Relaxed structures: CoNiSi2

Films of CoNiSi2 with (100) faces were cut to different thicknesses. Each has the bulk's composition, and bare surfaces. The in-plane lattice was held at the bulk's, and all atoms relaxed.

The (100) surface of CoNiSi2 (P21), 4.4 Å film, relaxed in PBEsol:
8
Lattice="4.4194 0 0 0 4.4222 0 0 0 16.6026" pbc="T T F"
Si 0.418 0.512 6.898
Ni 3.978 2.693 6.978
Si 1.777 2.688 7.42
Co 2.666 0.472 7.607
Co 0.456 3.969 8.995
Si 3.986 1.754 9.183
Ni 1.769 1.748 9.625
Si 2.628 3.929 9.705

The (100) surface of CoNiSi2 (P21), 8.8 Å film, relaxed in PBEsol:
16
Lattice="4.4194 0 0 0 4.4222 0 0 0 21.0152" pbc="T T F"
Si 0.534 0.788 6.591
Co 2.743 0.695 6.793
Si 1.854 2.996 6.998
Ni 3.979 2.88 7.787
Si 3.675 0.668 8.772
Ni 1.487 1.615 8.821
Si 2.829 2.969 10.047
Co 0.577 3.765 10.113
Co 2.787 0.695 10.902
Si 0.619 1.491 10.968
Ni 3.697 2.845 12.194
Si 1.465 3.792 12.243
Ni 1.769 1.58 13.228
Si 4.064 1.464 14.017
Co 0.533 3.765 14.222
Si 2.744 3.672 14.424

The (100) surface of CoNiSi2 (P21), 13.2 Å film, relaxed in PBEsol:
24
Lattice="4.4194 0 0 0 4.4222 0 0 0 25.4277" pbc="T T F"
Si 0.554 0.831 6.529
Co 2.762 0.69 6.785
Si 1.872 2.994 6.958
Ni 3.979 2.85 7.82
Si 3.729 0.646 8.747
Ni 1.555 1.608 8.814
Si 2.86 2.971 10.03
Co 0.605 3.776 10.137
Si 0.633 1.539 10.891
Co 2.81 0.674 11.001
Ni 3.702 2.864 12.263
Si 1.455 3.775 12.284
Si 3.664 0.704 13.143
Ni 1.493 1.616 13.165
Co 0.6 3.805 14.426
Si 2.843 2.94 14.537
Co 2.815 0.704 15.29
Si 0.651 1.509 15.397
Ni 3.765 2.871 16.614
Si 1.519 3.833 16.681
Ni 1.769 1.629 17.608
Si 4.081 1.485 18.47
Co 0.552 3.79 18.643
Si 2.764 3.648 18.899
